Monoclinic Ag4AuIn3 from first principles

This crystal was built from Ag4CuIn3 (P2/m; itself made from Ag by substitution) by replacing Cu by Au.

VASP relaxed the cell in PBEsol, with PBE PAW potentials (Ag, In_d, Au), a 500 eV cutoff, Gaussian smearing of 0.1 eV. A copy was also relaxed with the machine-learned potential PET-OMat-S.

Computing times, on virtual CPUs of a shared Intel Xeon server
Method | k-points | One run
PBEsol (VASP) | 8×13×4 | 2.3 min on 4 CPUs
r2SCAN (VASP) | 8×13×4 | 4.1 min on 16 CPUs
v2-sregTM (VASP) | 8×13×4 | 2.2 min on 16 CPUs
PET-OMat-S | n/a | under 1 s on 1 CPU
One run is the wall time to compute the 8-atom cell from scratch, at fixed geometry with those k-points, plus any analysis of its bands, orbitals and charges, which differs between methods.

The cell's proportions changed by 63% as it relaxed. The relaxed crystal lies within 0.1 Å of the higher symmetry Pmmm. In a test of crystals so near a higher symmetry, about one in twenty had stopped over 1 meV per atom short of its minimum. The density of states is a broadened average over interpolated bands, and can be 20% or more from the value at the Fermi level itself.

The crystal is monoclinic (P2/m). Its primitive cell in extended XYZ format, in Å:
8
Lattice="4.1972 0 0.005 0 4.2003 0 0.0067 0 8.4718" pbc="T T T"
Au 0.003 0 4.236
Ag 2.099 2.1 0.003
Ag 2.102 2.1 4.238
Ag 2.105 0 2.148
Ag 2.099 0 6.328
In 0 0 0
In 0.006 2.1 2.242
In 4.198 2.1 6.234

At 0 K, PET-OMat-S finds no imaginary vibration in a supercell of 32 atoms.

Property | PBEsol | PET-OMat-S
Formation energy (eV/atom) | −0.056 | −0.054
Volume per atom (Å³) | 18.67 | 20.05
Bulk modulus (GPa) | n/a | 67
Density of states at E_F (states/eV per atom) | 0.28 | n/a

It has no band gap in PBEsol.